Relaxed structures: AgAlTe2

In AgAlTe2, one Ag atom in 8 was replaced by P or Re. All runs used one cell of 32 atoms, in which the atoms and the lattice relaxed.

AgAlTe2 (I-42d), relaxed in HSEsol:
{"group": "I-42d", "cell": {"a": 6.295, "c": 12.02}, "sites": [["Ag", "4a", 0, 0, 0], ["Al", "4b", 0, 0, 0.5], ["Te", "8d", 0.23, 0.75, 0.625]]}

P substituting for Ag in AgAlTe2 (I-42d), 1 in 8, relaxed in HSE06:
32
Lattice="-6.3863 -6.5759 -0.002 6.308 -6.4981 -0.1435 -0.1717 -6.4028 11.781" pbc="T T T"
Al -3.021 -3.252 0.055
Te -1.725 -11.405 1.218
Te 1.779 -8.198 1.389
Te -4.818 -8.392 1.53
Te -1.672 -5.203 1.532
Al 3.205 -6.411 2.679
Ag 0.008 -9.908 2.835
Al -3.356 -6.781 2.929
P -0.852 -4.415 3.803
Te 1.6 -4.946 4.223
Te 1.681 -11.55 4.345
Te -1.678 -8.201 4.306
Te 4.713 -7.692 4.296
Al -0.431 -6.233 5.474
Al -0.13 -12.825 5.776
Ag 3.071 -9.402 5.845
Ag -3.415 -9.667 5.906
Te 1.135 -7.867 7.137
Te 4.75 -11.202 7.236
Te 1.252 -14.528 7.267
Te -1.598 -11.283 7.31
Al -0.159 -16.196 8.735
Ag -3.442 -12.982 8.662
Ag 3.02 -12.87 8.712
Al -0.144 -9.565 8.67
Te -1.783 -14.689 10.184
Te 1.445 -11.041 10.163
Te -1.684 -8.177 10.299
Te -4.8 -11.148 10.355
Ag -0.003 -12.993 11.541
Al -3.411 -16.115 11.692
Ag -6.4 -12.984 11.746

P substituting for Ag in AgAlTe2 (I-42d), 1 in 8, relaxed in PBEsol:
32
Lattice="-6.2485 -6.4941 -0.0188 6.1749 -6.4205 -0.1049 -0.1154 -6.3443 11.7554" pbc="T T T"
Al -3.189 -9.575 -0.064
Al -2.951 -3.182 0.053
Te -1.651 -11.289 1.187
Te 1.676 -8.083 1.419
Te -1.6 -5.1 1.525
Te -4.799 -8.327 1.583
Al 3.104 -6.294 2.727
Ag 0.043 -9.869 2.789
Al -3.241 -6.723 2.911
P -0.996 -4.419 3.932
Te 4.709 -7.628 4.228
Te 1.711 -11.362 4.348
Te -1.59 -8.213 4.266
Te 1.547 -4.771 4.256
Al -0.352 -6.26 5.484
Ag 3.142 -9.334 5.738
Al -0.107 -12.643 5.774
Ag -3.316 -9.538 5.901
Te 1.252 -7.835 7.086
Te 4.674 -11.092 7.244
Te 1.291 -14.327 7.277
Te -1.609 -11.155 7.316
Al -0.097 -9.464 8.648
Al -0.114 -16.001 8.747
Ag -3.358 -12.851 8.659
Ag 2.996 -12.712 8.713
Te -1.714 -14.454 10.185
Te 1.454 -10.958 10.161
Te -4.646 -11.056 10.327
Te -1.589 -8.011 10.258
Ag 0.027 -12.827 11.563
Ag -6.156 -12.874 11.715

P substituting for Ag in AgAlTe2 (I-42d), 1 in 8, relaxed in r2SCAN:
32
Lattice="-6.3797 -6.5752 -0.0077 6.2996 -6.4957 -0.1312 -0.1557 -6.4072 11.77" pbc="T T T"
Al -3.017 -3.242 0.057
Te -1.712 -11.408 1.202
Te 1.76 -8.19 1.401
Te -4.838 -8.394 1.534
Te -1.66 -5.199 1.522
Al 3.203 -6.401 2.685
Ag 0.002 -9.921 2.826
Al -3.353 -6.785 2.92
P -0.855 -4.426 3.826
Te 1.625 -4.922 4.24
Te 1.685 -11.53 4.345
Te -1.677 -8.221 4.299
Te 4.724 -7.692 4.29
Al -0.415 -6.248 5.463
Al -0.123 -12.817 5.775
Ag 3.103 -9.416 5.829
Ag -3.397 -9.668 5.921
Te 1.16 -7.887 7.116
Te 1.263 -14.522 7.27
Te -1.604 -11.292 7.318
Te 4.751 -11.21 7.251
Ag -3.449 -13 8.648
Al -0.152 -16.193 8.74
Ag 3.019 -12.871 8.714
Al -0.138 -9.565 8.664
Te -1.777 -14.671 10.181
Te 1.452 -11.047 10.158
Te -4.773 -11.152 10.338
Te -1.67 -8.157 10.287
Ag 0.013 -12.993 11.531
Al -3.399 -16.114 11.687
Ag -6.355 -12.989 11.715

P substituting for Ag in AgAlTe2 (I-42d), 1 in 8, relaxed in HSEsol:
32
Lattice="-6.2745 -6.4876 -0.0116 6.2034 -6.4167 -0.1355 -0.1504 -6.3174 11.7001" pbc="T T T"
Al -2.96 -3.205 0.055
Te -1.666 -11.258 1.194
Te 1.727 -8.091 1.383
Te -4.785 -8.309 1.544
Te -1.623 -5.139 1.507
Al 3.149 -6.319 2.669
Ag 0.025 -9.799 2.801
Al -3.295 -6.706 2.903
P -0.882 -4.372 3.795
Te 1.575 -4.839 4.198
Te 1.689 -11.369 4.315
Te -1.63 -8.135 4.264
Te 4.671 -7.602 4.251
Al -0.4 -6.182 5.444
Al -0.112 -12.636 5.738
Ag 3.057 -9.282 5.771
Ag -3.36 -9.533 5.857
Te 1.167 -7.77 7.078
Te 1.265 -14.324 7.222
Te 4.674 -11.057 7.182
Te -1.591 -11.126 7.258
Ag -3.369 -12.806 8.604
Ag 2.989 -12.692 8.65
Al -0.126 -9.435 8.608
Al -0.137 -15.985 8.679
Te -1.74 -14.469 10.113
Te 1.436 -10.916 10.096
Te -1.635 -8.032 10.221
Te -4.695 -11.019 10.283
Ag 0.009 -12.819 11.471
Al -3.343 -15.896 11.617
Ag -6.255 -12.823 11.663

Re substituting for Ag in AgAlTe2 (I-42d), 1 in 8, spin-polarized, relaxed in HSE06:
{"group": "I-4", "cell": {"a": 9.024, "c": 23.985}, "sites": [["Ag", "2a", 0, 0, 0], ["Ag", "2c", 0, 0.5, 0.25], ["Ag", "2d", 0, 0.5, 0.75], ["Ag", "8g", 0.2435, 0.7527, 0.3761], ["Al", "4e", 0, 0, 0.248], ["Al", "4f", 0, 0.5, 0.5025], ["Al", "8g", 0.2471, 0.2476, 0.3762], ["Re", "2b", 0, 0, 0.5], ["Te", "8g", 0.0108, 0.2606, 0.9363], ["Te", "8g", 0.0111, 0.2512, 0.4433], ["Te", "8g", 0.0113, 0.7589, 0.1857], ["Te", "8g", 0.0118, 0.7635, 0.6882]]}

Re substituting for Ag in AgAlTe2 (I-42d), 1 in 8, spin-polarized, relaxed in PBEsol (doubtful):
{"group": "I-4", "cell": {"a": 8.882, "c": 24.124}, "sites": [["Ag", "2a", 0, 0, 0], ["Ag", "2c", 0, 0.5, 0.25], ["Ag", "2d", 0, 0.5, 0.75], ["Ag", "8g", 0.2469, 0.2499, 0.6243], ["Al", "4e", 0, 0, 0.2478], ["Al", "4f", 0, 0.5, 0.5007], ["Al", "8g", 0.2459, 0.2468, 0.3758], ["Re", "2b", 0, 0, 0.5], ["Te", "8g", 0.0026, 0.2424, 0.4421], ["Te", "8g", 0.0069, 0.7547, 0.1857], ["Te", "8g", 0.0074, 0.7593, 0.6885], ["Te", "8g", 0.01, 0.2574, 0.9372]]}

Re substituting for Ag in AgAlTe2 (I-42d), 1 in 8, spin-polarized, relaxed in r2SCAN:
{"group": "I-4", "cell": {"a": 9.017, "c": 23.991}, "sites": [["Ag", "2a", 0, 0, 0], ["Ag", "2c", 0, 0.5, 0.25], ["Ag", "2d", 0, 0.5, 0.75], ["Ag", "8g", 0.2436, 0.753, 0.3761], ["Al", "4e", 0, 0, 0.2479], ["Al", "4f", 0, 0.5, 0.5023], ["Al", "8g", 0.2475, 0.2477, 0.3761], ["Re", "2b", 0, 0, 0.5], ["Te", "8g", 0.0099, 0.2598, 0.9364], ["Te", "8g", 0.0099, 0.2499, 0.4431], ["Te", "8g", 0.0101, 0.7579, 0.1857], ["Te", "8g", 0.011, 0.7625, 0.6883]]}
